Relaxed structures: PtPd2NiSi4

Shear strain was applied to PtPd2NiSi4 between [001] and [010]. The strain is the decrease of the right angle between them, in hundredths of a radian. Indices refer to the conventional cell of the ordered crystal (Pm). Only the atoms relaxed in the strained cells.

PtPd2NiSi4 (Pm), +1.12% shear strain between [001] and [010], relaxed in PBEsol:
16
Lattice="-0.7006 -0.0039 -7.9892 0.0195 3.4871 0 8.039 0.045 -0.0001" pbc="T T T"
Pd 4.147 0.023 -7.291
Pd 0.15 1.744 -7.239
Si 1.814 3.487 -7.134
Si 6.516 0.042 -6.39
Si 4.511 1.764 -5.589
Si 1.184 1.763 -4.888
Pt 2.809 0.018 -4.746
Pd 6.888 1.783 -4.704
Pt 4.494 1.767 -3.169
Ni 0.529 3.489 -3.232
Si 6.235 3.515 -3.011
Si 2.764 0.016 -2.3
Si 0.899 1.747 -1.697
Si 5.505 1.779 -0.957
Pd 7.244 0.042 -0.813
Ni 3.154 1.76 -0.755

PtPd2NiSi4 (Pm), +2.25% shear strain between [001] and [010], relaxed in PBEsol:
16
Lattice="-0.7006 -0.0079 -7.9892 0.0392 3.4871 0 8.039 0.0904 -0.0001" pbc="T T T"
Pd 4.147 0.047 -7.29
Pd 0.16 1.744 -7.239
Si 1.834 3.487 -7.134
Si 6.516 0.085 -6.39
Si 4.521 1.784 -5.589
Si 1.194 1.783 -4.889
Pt 2.808 0.037 -4.746
Pd 6.899 1.823 -4.704
Pt 4.503 1.791 -3.169
Ni 0.549 3.49 -3.231
Si 6.256 3.544 -3.011
Si 2.763 0.032 -2.3
Si 0.909 1.75 -1.697
Si 5.515 1.814 -0.957
Pd 7.244 0.084 -0.813
Ni 3.164 1.776 -0.755

PtPd2NiSi4 (Pm), +3.38% shear strain between [001] and [010], relaxed in PBEsol:
16
Lattice="-0.7006 -0.0118 -7.9892 0.0589 3.4871 0 8.039 0.1359 -0.0001" pbc="T T T"
Pd 4.148 0.07 -7.29
Pd 0.17 1.744 -7.239
Si 1.855 3.487 -7.134
Si 6.517 0.128 -6.389
Si 4.531 1.804 -5.588
Si 1.204 1.803 -4.891
Pt 2.808 0.056 -4.746
Pd 6.909 1.863 -4.704
Pt 4.513 1.814 -3.169
Ni 0.568 3.491 -3.231
Si 6.276 3.572 -3.01
Si 2.762 0.048 -2.3
Si 0.919 1.752 -1.698
Si 5.523 1.85 -0.957
Pd 7.244 0.126 -0.813
Ni 3.173 1.793 -0.756
